Relaxed structures from a DFT study of Ga on Be's site in BeO (P63mc)

They can include metastable forms and reference structures, such as a clean host or a free molecule. Learned potentials proposed many of the starting structures, and made any amorphous part.

A periodic cell (Be51GaO52, charge +1), relaxed in DD-RSH-CAM:
104
Lattice="6.7271 6.991 0 -2.6908 9.3213 0 4.0363 2.3303 8.741" pbc="T T T"
Be 1.386 3.95 0.004
Be 5.336 6.145 0.004
Be 0.005 6.215 -0.001
Be 2.687 6.22 0.001
Be -1.31 8.475 0.003
Be 1.341 8.539 -0.001
Be 3.957 8.548 0.003
Be 0.08 10.87 0.004
Be 2.703 10.88 0.001
Be 5.343 10.948 0.003
Be 1.342 13.191 0.001
Be 4.025 13.214 0.001
O -0.001 6.215 1.648
O -1.345 8.548 1.647
O 1.344 8.544 1.648
O 4.037 8.543 1.647
O 5.386 10.878 1.647
O 1.342 3.883 1.65
O 4.032 3.879 1.653
O 2.691 6.215 1.651
O 5.374 6.217 1.65
O -0.002 10.87 1.65
O 2.696 10.876 1.651
O 4.032 13.21 1.651
O 6.726 8.545 1.783
Be 2.693 3.106 2.192
Be 1.344 5.448 2.188
Be 4.026 5.429 2.191
Be 5.337 7.745 2.245
Be 0.007 7.762 2.19
Be 2.682 7.766 2.189
Be -1.305 10.072 2.246
Be 1.356 10.092 2.187
Be 4.036 10.101 2.189
Be 6.725 10.148 2.245
Be 2.69 12.429 2.187
Be 5.38 12.44 2.188
Be 4.034 14.757 2.188
O 2.69 3.106 3.844
O 1.344 5.44 3.83
O 4.035 5.432 3.843
O -0.001 7.766 3.834
O 2.688 7.771 3.831
O 1.346 10.096 3.829
O 4.039 10.096 3.832
O 2.688 12.429 3.842
O 5.382 12.43 3.831
O 4.037 14.761 3.83
O 5.371 7.763 3.855
O 8.08 7.76 3.856
O 6.725 10.109 3.855
Be 1.342 3.895 4.369
Be 4.036 3.882 4.362
Be 2.683 6.222 4.357
Be 5.386 6.211 4.368
Be 1.342 8.544 4.366
Be 4.027 8.546 4.377
Be 6.726 8.546 4.38
Be 0.006 10.867 4.369
Be 2.691 10.866 4.355
Be 5.373 10.882 4.377
Be 4.043 13.209 4.355
Be 6.727 13.207 4.366
Be 5.384 15.525 4.378
O 2.683 6.227 6.005
O 5.39 6.22 6.01
O 1.34 8.549 6.018
O 4.034 8.543 6.021
O 6.728 8.547 6.022
O 9.413 8.534 6.01
O 2.692 10.863 6.004
O 5.375 10.878 6.021
O 8.062 10.881 6.01
O 4.049 13.206 6.004
O 6.732 13.207 6.018
O 5.379 15.528 6.023
O 4.035 3.884 6.067
Be 2.643 3.08 6.487
Be 4.035 5.492 6.485
Be 2.682 7.783 6.546
Be 5.385 7.778 6.547
Be 8.063 7.754 6.548
Be 1.343 10.095 6.543
Be 4.04 10.089 6.547
Be 6.714 10.1 6.547
Be 2.738 12.4 6.482
Be 5.396 12.429 6.547
Be 8.071 12.435 6.543
Be 4.039 14.755 6.545
Be 6.727 14.758 6.553
O 6.717 5.423 8.209
O 4.036 5.594 8.156
O 8.053 7.739 8.206
O 2.675 7.798 8.204
O 5.392 7.787 8.204
O 9.281 10.02 8.157
O 4.046 10.079 8.203
O 6.704 10.098 8.203
O 2.826 12.349 8.155
O 5.414 12.426 8.205
O 8.088 12.428 8.207
O 6.727 14.759 8.209
O 8.066 17.103 8.208
Ga 4.036 3.884 8.712

A periodic cell (Be51GaO52, net moment 1 μB), relaxed in DD-RSH-CAM:
104
Lattice="6.7271 6.991 0 -2.6908 9.3213 0 4.0363 2.3303 8.741" pbc="T T T"
Ga 0.155 1.631 0.025
O 4.026 3.876 1.644
O -0.003 6.211 1.644
O 2.689 6.215 1.648
O -1.346 8.546 1.637
O 1.343 8.54 1.641
O 4.027 8.543 1.648
O 2.695 10.874 1.647
O 5.381 10.88 1.641
O 4.027 13.212 1.646
O 1.336 3.889 1.662
O 5.369 6.212 1.651
O 0.005 10.859 1.664
O 6.662 8.522 1.944
Be 2.682 3.097 2.179
Be 1.341 5.44 2.179
Be 4.026 5.426 2.178
Be 0.001 7.764 2.175
Be 2.681 7.769 2.176
Be 1.348 10.093 2.177
Be 4.038 10.098 2.18
Be 2.685 12.427 2.176
Be 5.378 12.434 2.175
Be 4.032 14.763 2.178
Be 5.321 7.741 2.27
Be -1.329 10.081 2.251
Be 6.715 10.123 2.257
O 2.688 3.104 3.84
O 1.339 5.441 3.823
O 4.029 5.429 3.83
O -0.003 7.763 3.825
O 2.68 7.773 3.821
O 1.344 10.09 3.82
O 4.043 10.091 3.825
O 2.688 12.425 3.826
O 5.382 12.428 3.821
O 4.039 14.763 3.821
O 5.344 7.749 3.892
O 8.088 7.754 3.876
O 6.723 10.122 3.881
Be 2.674 6.223 4.342
Be 2.692 10.855 4.34
Be 4.045 13.209 4.343
Be 1.345 3.896 4.373
Be 4.035 3.88 4.36
Be 5.38 6.204 4.368
Be 1.338 8.543 4.359
Be 4.019 8.54 4.383
Be 6.721 8.542 4.374
Be 0.008 10.87 4.37
Be 5.373 10.883 4.38
Be 6.724 13.205 4.36
Be 5.385 15.526 4.376
O 4.044 3.887 6.034
O 2.661 6.237 5.97
O 5.399 6.217 5.993
O 1.333 8.547 6.008
O 4.032 8.535 6.023
O 6.73 8.548 6.024
O 9.422 8.545 6.013
O 2.693 10.832 5.963
O 5.378 10.875 6.024
O 8.074 10.886 6.016
O 4.06 13.21 5.974
O 6.726 13.207 6.011
O 5.385 15.534 6.017
Be 2.677 3.101 6.521
Be 4.02 5.506 6.471
Be 2.675 7.78 6.543
Be 8.073 7.765 6.548
Be 1.344 10.094 6.536
Be 4.042 10.08 6.545
Be 2.752 12.374 6.461
Be 5.39 12.43 6.549
Be 8.069 12.439 6.54
Be 4.042 14.754 6.536
Be 6.724 14.759 6.549
Be 5.389 7.766 6.552
Be 6.729 10.099 6.551
O 2.918 12.214 8.034
O 3.965 5.717 8.059
O 6.738 5.437 8.18
O 2.653 7.827 8.197
O 5.41 7.781 8.205
O 8.07 7.756 8.201
O 4.073 10.038 8.197
O 6.723 10.101 8.202
O 9.351 10.063 8.179
O 5.421 12.428 8.202
O 8.073 12.438 8.2
O 6.725 14.763 8.201
O 8.067 17.096 8.197
Be 5.387 6.236 8.729
Be 4.05 8.526 8.733
Be 6.733 8.549 8.736
Be 9.396 8.52 8.739
Be 2.745 10.789 8.712
Be 5.385 10.869 8.731
Be 8.038 10.88 8.738
Be 4.058 13.188 8.725
Be 6.729 13.21 8.735
Be 9.369 13.294 8.719
Be 5.378 15.527 8.73
Be 8.052 15.555 8.735

A periodic cell (Be51GaO52, charge -1), relaxed in DD-RSH-CAM:
104
Lattice="6.7271 6.991 0 -2.6908 9.3213 0 4.0363 2.3303 8.741" pbc="T T T"
Ga 0.029 1.545 0.1
O 1.343 3.887 1.649
O 4.03 3.875 1.64
O 0.002 6.212 1.64
O 2.693 6.218 1.642
O 5.369 6.217 1.648
O -1.34 8.543 1.644
O 1.342 8.542 1.639
O 4.035 8.543 1.645
O 0.004 10.864 1.649
O 2.703 10.875 1.644
O 5.389 10.885 1.647
O 4.03 13.215 1.642
Be 2.68 3.095 2.174
Be 1.348 5.439 2.17
Be 4.032 5.43 2.174
Be -0.003 7.766 2.174
Be 2.689 7.773 2.172
Be 1.35 10.095 2.17
Be 4.054 10.094 2.174
Be 2.688 12.429 2.171
Be 5.381 12.435 2.172
Be 4.032 14.777 2.168
Be 5.35 7.757 2.294
Be -1.336 10.086 2.276
Be 6.725 10.128 2.291
O 6.713 8.55 2.442
O 2.681 3.094 3.833
O 4.018 5.41 3.827
O 1.353 5.462 3.813
O 0.008 7.746 3.826
O 2.665 7.777 3.82
O 1.373 10.088 3.811
O 4.054 10.093 3.826
O 2.691 12.426 3.821
O 5.372 12.455 3.818
O 4.036 14.774 3.815
O 5.243 7.695 3.932
O 8.194 7.687 3.922
O 6.721 10.253 3.931
Be 6.724 8.547 4.106
Be 2.68 6.229 4.34
Be 2.705 10.856 4.335
Be 4.043 13.227 4.334
Be 1.345 3.926 4.382
Be 4.025 3.87 4.355
Be 5.363 6.193 4.381
Be 1.336 8.54 4.356
Be 4 8.536 4.4
Be 0.032 10.849 4.379
Be 5.371 10.914 4.398
Be 6.731 13.204 4.356
Be 5.404 15.511 4.394
O 4.041 3.881 6.016
O 2.674 6.238 5.968
O 5.408 6.205 5.995
O 1.337 8.546 6.01
O 4.02 8.547 6.038
O 9.434 8.528 5.995
O 6.732 8.553 6.01
O 2.692 10.842 5.96
O 5.357 10.89 6.037
O 8.07 10.906 5.997
O 4.063 13.216 5.96
O 6.733 13.205 6.01
O 5.384 15.511 6.033
Be 2.646 3.082 6.492
Be 4.036 5.497 6.484
Be 5.407 7.779 6.52
Be 8.056 7.768 6.518
Be 1.344 10.1 6.535
Be 6.723 10.088 6.519
Be 2.752 12.391 6.464
Be 5.39 12.435 6.55
Be 8.081 12.437 6.538
Be 4.038 14.746 6.541
Be 2.68 7.777 6.55
Be 4.03 10.093 6.555
Be 6.727 14.756 6.551
O 4.026 5.707 8.038
O 9.192 9.971 8.049
O 2.951 12.275 8.009
O 6.721 5.418 8.194
O 8.051 7.723 8.195
O 2.659 7.81 8.201
O 5.407 7.794 8.196
O 4.052 10.056 8.204
O 6.691 10.104 8.194
O 5.439 12.434 8.203
O 8.088 12.436 8.192
O 6.73 14.758 8.201
O 8.068 17.1 8.19
Be 5.381 6.253 8.712
Be 4.046 8.536 8.725
Be 9.373 8.522 8.712
Be 6.728 8.55 8.718
Be 2.729 10.851 8.712
Be 5.38 10.869 8.724
Be 8.033 10.857 8.711
Be 4.078 13.176 8.715
Be 6.752 13.206 8.735
Be 9.417 13.256 8.716
Be 5.369 15.519 8.726
Be 8.061 15.557 8.733

A periodic cell (Be51GaO52, charge -2, net moment 1 μB), relaxed in DD-RSH-CAM:
104
Lattice="6.7271 6.991 0 -2.6908 9.3213 0 4.0363 2.3303 8.741" pbc="T T T"
Be 4.117 8.566 0.003
Be 5.408 10.799 0.01
Ga -0.104 1.622 0.202
O 4.027 3.877 1.641
O 0.001 6.211 1.648
O 2.691 6.217 1.648
O 5.363 6.226 1.647
O -1.338 8.527 1.641
O 1.331 8.543 1.642
O 0.022 10.872 1.649
O 2.704 10.88 1.647
O 4.02 13.225 1.642
O 1.333 3.888 1.651
O 3.986 8.54 1.699
O 5.366 10.927 1.7
Be 2.675 3.093 2.169
Be 1.345 5.439 2.17
Be 4.03 5.433 2.171
Be -0.008 7.767 2.17
Be 2.665 7.772 2.184
Be -1.371 10.109 2.164
Be 1.349 10.096 2.163
Be 4.047 10.098 2.192
Be 2.687 12.43 2.169
Be 5.37 12.454 2.183
Be 4.031 14.786 2.158
Be 5.311 7.772 2.304
Be 6.694 10.158 2.305
O 6.678 8.573 2.447
O 2.682 3.098 3.826
O 4.019 5.41 3.823
O 1.352 5.46 3.816
O 0.005 7.751 3.828
O 2.657 7.771 3.836
O 1.37 10.084 3.805
O 4.05 10.095 3.842
O 2.69 12.427 3.816
O 5.37 12.464 3.829
O 4.032 14.778 3.804
O 5.238 7.696 3.94
O 8.176 7.697 3.899
O 6.72 10.259 3.943
Be 6.728 8.548 4.1
Be 2.68 6.225 4.348
Be 2.699 10.853 4.335
Be 4.042 13.234 4.333
Be 1.348 3.926 4.388
Be 4.025 3.869 4.361
Be 5.366 6.194 4.377
Be 1.334 8.538 4.361
Be 3.995 8.536 4.414
Be 0.021 10.842 4.357
Be 5.368 10.918 4.412
Be 6.727 13.209 4.359
Be 5.399 15.525 4.377
O 2.686 10.824 5.941
O 4.071 13.229 5.94
O 4.045 3.877 6.006
O 2.677 6.23 5.966
O 5.424 6.211 5.979
O 1.339 8.532 6.011
O 4.023 8.542 6.047
O 6.738 8.556 6.023
O 5.36 10.891 6.047
O 8.076 10.906 5.995
O 6.728 13.208 6.001
O 5.391 15.515 6.021
O 6.748 17.829 5.969
Be 2.66 3.064 6.484
Be 4.056 5.491 6.481
Be 5.414 7.782 6.532
Be 8.061 7.768 6.521
Be 1.349 10.09 6.53
Be 2.76 12.384 6.464
Be 8.076 12.438 6.537
Be 4.044 14.748 6.533
Be 2.688 7.759 6.578
Be 4.028 10.096 6.574
Be 6.737 10.092 6.551
Be 5.38 12.436 6.565
Be 6.728 14.754 6.552
O 3.046 12.214 7.941
O 4.085 5.762 8.001
O 9.176 9.89 8.008
O 6.733 5.418 8.182
O 8.052 7.703 8.198
O 2.664 7.79 8.215
O 5.429 7.805 8.203
O 4.064 10.032 8.212
O 6.713 10.115 8.209
O 5.453 12.44 8.208
O 8.061 12.458 8.162
O 6.73 14.76 8.201
O 8.074 17.081 8.178
Be 5.402 6.251 8.695
Be 4.043 8.521 8.725
Be 9.387 8.504 8.694
Be 6.743 8.568 8.716
Be 2.725 10.883 8.695
Be 5.392 10.868 8.718
Be 4.032 13.162 8.7
Be 6.751 13.207 8.727
Be 5.369 15.509 8.721
Be 8.078 15.544 8.727

A periodic cell (Be51GaO52, charge -3), relaxed in DD-RSH-CAM:
104
Lattice="6.7271 6.991 0 -2.6908 9.3213 0 4.0363 2.3303 8.741" pbc="T T T"
Be -0.263 10.873 0.032
Be 4.47 8.706 0.133
Be 5.436 10.556 0.101
Ga -0.039 1.718 0.259
O -1.346 8.54 1.621
O 1.328 3.898 1.679
O 4.027 3.885 1.653
O -0.002 6.22 1.665
O 2.69 6.218 1.664
O 5.366 6.239 1.656
O 1.331 8.544 1.653
O 3.99 8.547 1.744
O 0.054 10.891 1.698
O 2.709 10.882 1.667
O 4.017 13.233 1.655
O 5.363 10.944 1.757
Be -1.405 10.175 1.977
Be 2.678 3.103 2.197
Be 1.34 5.449 2.183
Be 4.028 5.441 2.176
Be -0.012 7.783 2.167
Be 2.663 7.777 2.177
Be 1.353 10.094 2.169
Be 4.044 10.107 2.228
Be 2.687 12.432 2.174
Be 5.368 12.467 2.191
Be 4.033 14.796 2.16
Be 5.296 7.78 2.337
O 6.653 8.585 2.436
Be 6.682 10.18 2.354
O 2.68 3.107 3.848
O 4.018 5.413 3.832
O 1.346 5.464 3.834
O -0.005 7.757 3.832
O 2.653 7.772 3.845
O 1.363 10.078 3.815
O 2.686 12.428 3.824
O 5.368 12.47 3.843
O 4.03 14.779 3.807
O 8.151 7.71 3.94
O 4.047 10.095 3.864
O 5.239 7.694 3.957
O 6.723 10.255 3.969
Be 6.743 8.535 4.12
Be 2.688 10.843 4.34
Be 4.042 13.237 4.343
Be 1.348 3.927 4.42
Be 4.023 3.872 4.375
Be 2.674 6.23 4.362
Be 5.368 6.193 4.385
Be 1.328 8.537 4.371
Be 3.992 8.532 4.431
Be 0.003 10.837 4.365
Be 5.366 10.922 4.437
Be 6.719 13.215 4.378
Be 5.393 15.541 4.382
O 2.671 10.801 5.927
O 4.063 13.232 5.942
O 4.045 3.881 6.01
O 2.675 6.227 5.973
O 5.426 6.208 5.978
O 1.328 8.525 6.015
O 6.734 8.547 6.026
O 8.082 10.9 6.02
O 6.724 13.205 6.012
O 5.385 15.507 6.033
O 6.744 17.828 5.981
O 4.024 8.536 6.052
O 5.348 10.892 6.052
Be 2.753 12.364 6.444
Be 2.668 3.058 6.519
Be 4.056 5.5 6.488
Be 5.414 7.781 6.548
Be 8.055 7.764 6.528
Be 1.338 10.08 6.536
Be 4.039 14.741 6.544
Be 2.687 7.757 6.613
Be 4.026 10.093 6.586
Be 6.731 10.083 6.597
Be 5.364 12.429 6.61
Be 8.071 12.433 6.564
Be 6.722 14.745 6.567
O 3.055 12.132 7.883
O 4.107 5.805 7.991
O 9.239 9.864 8.038
O 6.717 5.422 8.188
O 8.048 7.691 8.206
O 2.665 7.846 8.207
O 5.431 7.801 8.216
O 4.065 10.012 8.216
O 6.658 10.062 8.185
O 5.455 12.42 8.214
O 8.05 12.472 8.168
O 6.72 14.754 8.212
O 8.063 17.068 8.184
Be 5.406 6.268 8.7
Be 4.031 8.51 8.724
Be 9.383 8.487 8.694
Be 6.737 8.587 8.712
Be 2.737 10.837 8.664
Be 5.412 10.868 8.704
Be 6.73 13.184 8.73
Be 5.362 15.495 8.726
Be 8.085 15.529 8.726

A periodic cell (Be51GaO52, charge -4, net moment 1 μB), relaxed in DD-RSH-CAM:
104
Lattice="6.7271 6.991 0 -2.6908 9.3213 0 4.0363 2.3303 8.741" pbc="T T T"
Be 4.515 8.678 0.119
Be 5.484 10.507 0.099
Be -0.542 11.009 0.122
Ga -0.01 1.65 0.386
O 1.356 3.941 1.735
O 4.026 3.87 1.661
O 0.001 6.22 1.665
O 2.696 6.227 1.67
O 5.346 6.198 1.687
O -1.329 8.523 1.675
O 1.334 8.546 1.659
O 3.997 8.556 1.738
O 0.035 10.886 1.731
O 2.716 10.882 1.666
O 4.017 13.232 1.658
O 5.368 10.939 1.754
Be 1.357 10.098 2.147
Be 2.677 3.11 2.212
Be 4.02 5.428 2.182
Be 1.35 5.468 2.186
Be 0.002 7.77 2.171
Be 2.674 7.785 2.165
Be -1.345 10.109 2.195
Be 4.048 10.109 2.224
Be 2.688 12.429 2.171
Be 5.372 12.464 2.18
Be 4.03 14.787 2.166
Be 5.332 7.771 2.274
Be 6.717 10.181 2.32
O 6.697 8.586 2.449
O 4.014 5.411 3.839
O 1.343 5.479 3.832
O 0.007 7.756 3.843
O 2.663 7.782 3.838
O 1.374 10.083 3.814
O 2.69 12.429 3.827
O 5.371 12.472 3.839
O 4.036 14.778 3.814
O 2.683 3.106 3.862
O 5.252 7.702 3.94
O 8.171 7.694 3.922
O 4.047 10.1 3.863
O 6.717 10.257 3.962
Be 6.726 8.548 4.153
Be 2.694 10.85 4.348
Be 4.048 13.236 4.348
Be 1.336 3.941 4.406
Be 4.025 3.874 4.388
Be 2.668 6.239 4.352
Be 5.371 6.2 4.378
Be 1.339 8.541 4.374
Be 4.004 8.533 4.425
Be 0.024 10.838 4.368
Be 5.367 10.924 4.434
Be 6.725 13.217 4.384
Be 5.401 15.522 4.398
O 2.654 6.241 5.94
O 2.674 10.818 5.94
O 4.071 13.235 5.937
O 4.041 3.881 6.013
O 5.433 6.207 5.962
O 1.331 8.537 6.011
O 4.03 8.539 6.048
O 6.739 8.538 6.011
O 5.342 10.887 6.039
O 8.06 10.921 5.988
O 6.73 13.215 6.009
O 5.391 15.511 6.032
O 6.747 17.82 5.962
Be 2.633 3.066 6.496
Be 4.036 5.514 6.469
Be 1.34 10.091 6.543
Be 2.764 12.384 6.471
Be 2.693 7.761 6.621
Be 5.408 7.765 6.573
Be 8.062 7.769 6.555
Be 4.025 10.099 6.602
Be 6.724 10.08 6.605
Be 5.378 12.421 6.631
Be 8.078 12.437 6.56
Be 4.04 14.738 6.551
Be 6.728 14.747 6.571
O 4.031 5.91 7.909
O 9.055 9.845 7.948
O 3.119 12.171 7.901
O 6.72 5.435 8.177
O 8.047 7.673 8.214
O 5.42 7.783 8.226
O 2.648 7.907 8.197
O 4.041 10.034 8.224
O 6.602 10.016 8.173
O 5.572 12.364 8.179
O 8.107 12.459 8.173
O 6.73 14.751 8.21
O 8.048 17.097 8.178
Be 5.334 6.167 8.714
Be 4.026 8.523 8.712
Be 6.723 8.56 8.707
Be 9.397 8.557 8.703
Be 2.703 10.909 8.692
Be 5.407 10.872 8.687
Be 6.767 13.164 8.718
Be 5.356 15.486 8.724
Be 8.077 15.557 8.72

A periodic cell (Be51GaO52, charge -5), relaxed in DD-RSH-CAM:
104
Lattice="6.7271 6.991 0 -2.6908 9.3213 0 4.0363 2.3303 8.741" pbc="T T T"
Be 4.4 8.604 0.046
Be -1.578 8.836 0.046
Be 5.744 6.58 0.096
Be 5.511 10.378 0.098
Be -0.53 11.027 0.096
Ga -0.002 1.561 0.396
O 1.359 3.928 1.744
O 4.023 3.859 1.658
O -0.002 6.213 1.664
O 2.693 6.22 1.673
O 5.354 6.191 1.74
O -1.321 8.518 1.735
O 1.339 8.541 1.663
O 3.995 8.543 1.739
O 0.029 10.873 1.739
O 2.721 10.877 1.662
O 5.372 10.907 1.734
O 4.019 13.229 1.662
Be 1.361 10.089 2.14
Be 2.68 3.103 2.207
Be 4.021 5.421 2.155
Be 1.347 5.459 2.163
Be 0.008 7.756 2.159
Be 2.673 7.773 2.161
Be 4.051 10.094 2.213
Be 2.688 12.428 2.158
Be 5.378 12.445 2.152
Be 4.035 14.775 2.198
Be 5.336 7.755 2.284
Be -1.318 10.077 2.276
Be 6.728 10.143 2.282
O 6.72 8.546 2.421
O 4.014 5.406 3.837
O 1.34 5.47 3.819
O 0.014 7.747 3.845
O 2.664 7.777 3.835
O 1.379 10.079 3.808
O 2.69 12.425 3.82
O 5.375 12.457 3.825
O 4.041 14.766 3.83
O 2.688 3.1 3.857
O 5.259 7.709 3.946
O 8.176 7.688 3.936
O 4.048 10.097 3.857
O 6.716 10.231 3.944
Be 6.722 8.547 4.205
Be 2.666 6.233 4.339
Be 2.697 10.847 4.349
Be 4.053 13.223 4.34
Be 1.332 3.934 4.384
Be 4.027 3.873 4.386
Be 5.37 6.197 4.379
Be 1.342 8.536 4.374
Be 4.002 8.532 4.43
Be 0.035 10.833 4.373
Be 5.372 10.912 4.426
Be 6.727 13.208 4.375
Be 5.409 15.509 4.41
O 2.639 6.242 5.918
O 2.677 10.823 5.936
O 4.08 13.231 5.918
O 6.756 17.813 5.944
O 4.042 3.879 6.01
O 5.433 6.203 5.958
O 1.329 8.54 6.001
O 4.025 8.539 6.038
O 6.732 8.55 5.992
O 5.351 10.889 6.03
O 8.053 10.928 5.961
O 6.731 13.214 6
O 5.394 15.498 6.021
Be 2.619 3.052 6.469
Be 4.024 5.524 6.46
Be 1.339 10.095 6.549
Be 2.778 12.386 6.461
Be 8.08 12.441 6.547
Be 4.043 14.736 6.546
Be 2.696 7.769 6.631
Be 5.398 7.764 6.599
Be 8.054 7.773 6.602
Be 4.027 10.105 6.637
Be 6.732 10.083 6.608
Be 5.381 12.417 6.632
Be 6.73 14.752 6.57
O 3.984 5.968 7.872
O 8.969 9.799 7.883
O 3.183 12.191 7.877
O 6.718 5.403 8.161
O 7.922 7.617 8.162
O 5.396 7.798 8.217
O 2.634 7.967 8.179
O 4.105 10.037 8.209
O 6.641 10.046 8.192
O 5.594 12.367 8.175
O 8.111 12.446 8.163
O 6.73 14.755 8.202
O 8.045 17.112 8.165
Be 5.274 6.021 8.734
Be 4.028 8.549 8.682
Be 6.727 8.531 8.676
Be 5.393 10.865 8.673
Be 6.78 13.174 8.708
Be 5.335 15.506 8.696
Be 8.071 15.592 8.708

A periodic cell (Be51GaO52, charge -2, atomic moments summing to 0.6 μB), relaxed in r2SCAN:
104
Lattice="6.7271 6.991 0 -2.6908 9.3213 0 4.0363 2.3303 8.741" pbc="T T T"
Be 1.316 3.773 0.007
Be -0.106 10.896 0.015
Ga 0.128 1.586 0.213
O 4.036 3.871 1.647
O -0.001 6.213 1.641
O 2.698 6.228 1.647
O 1.342 8.543 1.644
O -1.335 8.555 1.647
O 4.026 8.55 1.632
O 2.72 10.875 1.649
O 5.402 10.886 1.644
O 4.035 13.219 1.647
O 1.358 3.922 1.699
O 5.367 6.199 1.651
O 0.046 10.862 1.703
Be 2.685 3.1 2.189
Be 4.034 5.431 2.171
Be 1.355 5.458 2.174
Be 0 7.766 2.171
Be 2.698 7.779 2.166
Be 5.401 7.782 2.166
Be 1.373 10.092 2.175
Be 4.069 10.089 2.168
Be 2.693 12.428 2.17
Be 5.383 12.436 2.172
Be 4.035 14.785 2.167
Be -1.29 10.096 2.293
Be 6.752 10.161 2.303
O 6.764 8.58 2.437
O 2.684 3.099 3.842
O 4.021 5.412 3.825
O 1.35 5.477 3.817
O 0.012 7.752 3.825
O 2.678 7.777 3.818
O 1.387 10.081 3.816
O 4.06 10.094 3.822
O 2.691 12.428 3.819
O 5.372 12.454 3.819
O 4.036 14.771 3.813
O 5.27 7.707 3.908
O 8.196 7.685 3.937
O 6.715 10.257 3.946
Be 6.72 8.548 4.134
Be 2.683 6.231 4.339
Be 2.71 10.853 4.333
Be 4.041 13.226 4.338
Be 1.345 3.935 4.383
Be 4.026 3.873 4.368
Be 5.368 6.208 4.369
Be 1.347 8.538 4.36
Be 4.023 8.533 4.389
Be 0.041 10.849 4.381
Be 5.365 10.916 4.408
Be 6.726 13.21 4.362
Be 5.403 15.508 4.397
O 2.687 10.825 5.945
O 4.039 3.882 6.014
O 2.656 6.242 5.955
O 5.407 6.205 5.986
O 1.336 8.535 6.009
O 4.025 8.54 6.035
O 6.735 8.553 6.011
O 5.349 10.893 6.042
O 8.054 10.921 5.979
O 4.055 13.219 5.955
O 6.717 13.207 6.011
O 5.388 15.516 6.023
O 6.752 17.836 5.98
Be 2.639 3.083 6.492
Be 4.021 5.488 6.482
Be 5.407 7.764 6.548
Be 8.063 7.775 6.538
Be 1.343 10.095 6.534
Be 6.722 10.091 6.54
Be 2.733 12.383 6.463
Be 8.069 12.436 6.538
Be 4.04 14.752 6.538
Be 2.684 7.771 6.556
Be 4.028 10.088 6.564
Be 5.367 12.438 6.583
Be 6.72 14.754 6.556
O 3.96 5.752 8.003
O 9.085 9.925 7.978
O 2.971 12.193 7.974
O 6.757 5.435 8.161
O 8.052 7.71 8.202
O 2.64 7.821 8.204
O 5.403 7.765 8.207
O 4.047 10.029 8.207
O 6.657 10.103 8.201
O 5.415 12.443 8.22
O 8.067 12.444 8.184
O 6.732 14.757 8.202
O 8.062 17.09 8.182
Be 4.054 8.51 8.72
Be 6.721 8.536 8.713
Be 9.39 8.572 8.706
Be 2.711 10.835 8.705
Be 5.359 10.881 8.721
Be 8.051 10.853 8.689
Be 6.728 13.2 8.733
Be 9.393 13.25 8.706
Be 5.369 15.52 8.722
Be 8.051 15.562 8.733
